Computed properties of Ba4Hf2Zr2S11O (I4/mmm)

This crystal was built from Ba2HfZrO6 (P4/mmm; itself made from BaZrO3 by substitution) by replacing 91.7% of the O by S in an ordered pattern.

The geometry is from PBE (GPAW, 800 eV cutoff) under symmetry constraints. Single-point runs followed with the hybrid HSE06@PBE (GPAW). Values from the machine-learned potential SevenNet-0 follow a separate relaxation.

Computing times, on virtual CPUs of a shared server
Method | k-points | One run
PBE (GPAW) | 4×4×4 | 6.6 min on 8 CPUs
HSE06@PBE (GPAW) | 2×2×2 | 3.8 min on 8 CPUs
SevenNet-0 | n/a | under 1 s on 1 CPU
One run is the wall time to compute the 20-atom cell from scratch, at fixed geometry with those k-points, plus any analysis of its bands, orbitals and charges, which differs between methods.

A machine-learned potential finds that this structure, once disturbed, distorts and gains at least 10 meV per atom. The formation energy's elemental references include the S8 molecule.

The crystal is tetragonal (I4/mmm). Its primitive cell in POSCAR format:
Ba4Hf2Zr2S11O
1.0
0 -7.1284 4.8678
7.1284 0 4.8678
-7.1284 0 4.8678
S O Zr Ba Hf
11 1 2 4 2
Direct
0 0 0
0 0.5 0.5
0.2521 0.0124 0.2646
0.2521 0.4833 0.7354
0.2521 0.7646 0.5124
0.2521 0.2354 0.9833
0.5 0.5 0
0.7479 0.5167 0.2646
0.7479 0.9876 0.7354
0.7479 0.7646 0.0167
0.7479 0.2354 0.4876
0.5 0 0.5
0 0.25 0.25
0 0.75 0.75
0.5 0.2716 0.2284
0.5 0.7284 0.7716
0.9568 0.2716 0.7716
0.0432 0.7284 0.2284
0.5 0.7934 0.2934
0.5 0.2066 0.7066

At 0 K, SevenNet-0 finds it unstable, with imaginary vibration at the zone centre (down to 57i cm⁻¹).

Property | Method and value
Band gap (eV) | PBE gives 0.62, HSE06@PBE gives 1.64
Formation energy (eV/atom) | PBE gives −1.943, SevenNet-0 gives −1.947
Volume per atom (Å³) | PBE gives 24.74, SevenNet-0 gives 24.95
Bulk modulus (GPa) | SevenNet-0 gives 75

In PBE the gap is direct in this ordered cell; the valence edge is mainly S p; the conduction edge is mainly Zr d and Hf d.